Relaxed structures: Ti2STe2Se

Biaxial strain was applied to a sheet of Ti2STe2Se in its plane. Positive strain is tensile. Only the atoms relaxed in the strained cells.

A sheet of Ti2STe2Se, -0.5% biaxial strain in its plane, relaxed in LDA (Quantum ESPRESSO) (doubtful):
12
Lattice="6.9661 0.0852 0 -3.4093 5.905 0 0 0 16.2699" pbc="T T F"
Te 5.235 1.05 6.279
Te 3.526 4.008 6.279
Se 1.734 1.001 6.607
S 0.031 3.955 6.833
Ti 0 0 8.135
Ti 3.483 0.043 8.135
Ti -1.705 2.953 8.135
Ti 1.778 2.995 8.135
S 3.526 2.036 9.437
Se 1.823 4.989 9.663
Te 0.03 1.982 9.991
Te -1.678 4.94 9.991

A sheet of Ti2STe2Se, +0.5% biaxial strain in its plane, relaxed in LDA (Quantum ESPRESSO) (doubtful):
12
Lattice="7.0361 0.086 0 -3.4435 5.9644 0 0 0 16.2699" pbc="T T F"
Te 5.286 1.06 6.297
Te 3.561 4.048 6.297
Se 1.749 1.01 6.634
S 0.029 3.993 6.854
Ti 0 0 8.135
Ti 3.518 0.043 8.135
Ti -1.722 2.982 8.135
Ti 1.796 3.025 8.135
S 3.564 2.057 9.416
Se 1.843 5.041 9.635
Te 0.031 2.003 9.973
Te -1.693 4.99 9.973

A sheet of Ti2STe2Se, +1% biaxial strain in its plane, relaxed in LDA (Quantum ESPRESSO) (doubtful):
12
Lattice="7.0711 0.0865 0 -3.4607 5.994 0 0 0 16.2699" pbc="T T F"
Te 5.313 1.066 6.304
Te 3.579 4.068 6.304
Se 1.757 1.015 6.642
S 0.029 4.013 6.862
Ti 0 0 8.135
Ti 3.536 0.043 8.135
Ti -1.73 2.997 8.135
Ti 1.805 3.04 8.135
S 3.581 2.068 9.407
Se 1.853 5.066 9.627
Te 0.031 2.012 9.966
Te -1.702 5.015 9.966
